Crystal record: NbHf3Se2Te6 (P3m1)

This crystal was derived from WMo3Se2Te6 (P3m1; itself made from MoTe2 by substitution) by replacing Mo by Hf, then replacing W by Nb.

How was it computed?
Structure relaxed by rev-vdW-DF2 in the program Quantum ESPRESSO.

Computing times, on virtual CPUs of a shared server
Method | k-points | One run
rev-vdW-DF2 (Quantum ESPRESSO) | 10×10×1 | 5.6 min on 8 CPUs
One run is the wall time to compute the 12-atom cell from scratch, at fixed geometry with those k-points, plus any analysis of its bands, orbitals and charges, which differs between methods.

The density of states is a broadened average over interpolated bands, and can be 20% or more from the value at the Fermi level itself.

What does the calculation predict?
Method | Formation energy (eV/atom) | Volume per atom (Å³) | Density of states within 0.4 eV of E_F (states/eV per atom)
rev-vdW-DF2 | −0.710 | 28.04 | 0.49

It has no band gap in rev-vdW-DF2, and the states at the Fermi level are mainly Nb d, Te p and Hf d.

Where are the atoms?
The crystal is trigonal (P3m1). Its primitive cell in fractional coordinates:
a, b, c = 3.782, 3.782, 27.165 Å; α, β, γ = 90°, 90°, 120°
Se 0.3333 0.6667 0.6934
Se 0 0 0.8023
Hf 0.3333 0.6667 0.8594
Hf 0.3333 0.6667 0.3805
Hf 0 0 0.1212
Te 0 0 0.9306
Te 0.3333 0.6667 0.5702
Te 0.3333 0.6667 0.1903
Te 0 0 0.4495
Te 0 0 0.3116
Te 0.3333 0.6667 0.0524
Nb 0 0 0.6385